Crystal record: CaCr3Mn4O12 (Im-3)

The starting structure is that of CaMn3V4O12 (Im-3), with Mn replaced by Cr, and V replaced by Mn.

VASP relaxed the atoms and the lattice in PBE+U, with PBE PAW potentials (O, Ca_pv, Cr_pv, Mn_pv), a 520 eV cutoff, Gaussian smearing of 0.05 eV, U = 3.7 eV on Cr d, U = 3.9 eV on Mn d and 4×4×4 k-points along the computed cell's own vectors. r2SCAN was run once at that geometry, with no U, from the same starting spins. Its potential for Cr has the 3p shell in the core. The spins are collinear and spin–orbit coupling is left out, so no moment has an orbital part. An atom's moment is the part within a sphere round it, so the atoms' moments needn't add up to the cell's. In a test, such moments on V to Ni lay typically 0.2 to 0.4 μB from measured ordered moments. In a test, a search of spin orders like the one below ended with antiparallel spins for three in four known antiferromagnets, and with parallel ones for seven in eight ferromagnets.

Computing times, on virtual CPUs of a shared Intel Xeon server
Method | k-points | Work | Runs | Total CPU time
PBE+U (VASP) | 4×4×4 | 1 cell of 20 atoms, relaxed | 5 | 5 h
r2SCAN (VASP) | 4×4×4 | 1 cell of 20 atoms, fixed geometry | 1 | 21 min
A total includes any relaxation, mostly from another method's geometry, and further runs for band edges, spin states, other properties or references, whose cells and meshes can differ.

A machine-learned potential finds that the relaxed structure, once disturbed, distorts and gains about 56 meV per atom or more. In a metal, r2SCAN tends to overstate moments. The PBE+U formation energy is against the pure elements, each relaxed by the same method but with no U on Cr or Mn. It includes the fitted corrections of Wang et al. (2021) that the Materials Project uses: −0.687 eV for each O, −1.999 eV for each Cr and −1.668 eV for each Mn. In a test on known compounds, such values lay typically 0.05 eV per atom from measured enthalpies, and over 0.18 in one case of ten. It doesn't show whether the crystal is stable against other compounds.

The crystal is cubic (Im-3). Its 20-atom cell in JSON:
{"lattice_angstrom": [[-3.7489, 3.7489, 3.7489], [3.7489, -3.7489, 3.7489], [3.7489, 3.7489, -3.7489]], "species": ["O", "O", "O", "O", "O", "O", "O", "O", "O", "O", "O", "O", "Ca", "Cr", "Cr", "Cr", "Mn", "Mn", "Mn", "Mn"], "fractional": [[0.6907, 0.8173, 0.508], [0.6907, 0.1827, 0.8734], [0.3093, 0.8173, 0.1266], [0.3093, 0.1827, 0.492], [0.8173, 0.508, 0.6907], [0.1827, 0.8734, 0.6907], [0.8173, 0.1266, 0.3093], [0.1827, 0.492, 0.3093], [0.508, 0.6907, 0.8173], [0.8734, 0.6907, 0.1827], [0.1266, 0.3093, 0.8173], [0.492, 0.3093, 0.1827], [0.0, 0.0, 0.0], [0.5, 0.0, 0.5], [0.0, 0.5, 0.5], [0.5, 0.5, 0.0], [0.0, 0.0, 0.5], [0.5, 0.0, 0.0], [0.0, 0.5, 0.0], [0.5, 0.5, 0.5]]}

Spin moments in μB, in the same order of atoms:
PBE+U: −0.10 −0.10 −0.10 −0.10 −0.10 −0.10 −0.10 −0.10 −0.10 −0.10 −0.10 −0.10 0.01 3.09 3.09 3.09 3.83 3.83 3.83 3.83
r2SCAN: −0.04 −0.04 −0.04 −0.04 −0.04 −0.04 −0.04 −0.04 −0.04 −0.04 −0.04 −0.04 0.01 3.19 3.19 3.19 3.55 3.55 3.55 3.55

Net spin moment of the 20-atom cell: PBE+U gives 24.00 μB, r2SCAN gives 24.00 μB
Formation energy: PBE+U gives −2.106 eV/atom
Volume: PBE+U gives 10.54 Å³ per atom

In PBE+U the state given has parallel spins, and no gap or one of under 0.1 eV. Its spins started with sizes of 4 μB on Cr and 5 μB on Mn. The crystal was first relaxed from a start with parallel spins, and two other patterns of signs were then tried at that geometry. The first state is the one given. The nearest other had antiparallel spins that don't cancel, with a net moment of 6.00 μB for this cell, and lay 59 meV per atom of Cr or Mn above it. An order that wasn't tried may lie lower. The relaxation kept the symmetry of the atoms and their starting spins. Any distortions of under 0.02 Å were then averaged out.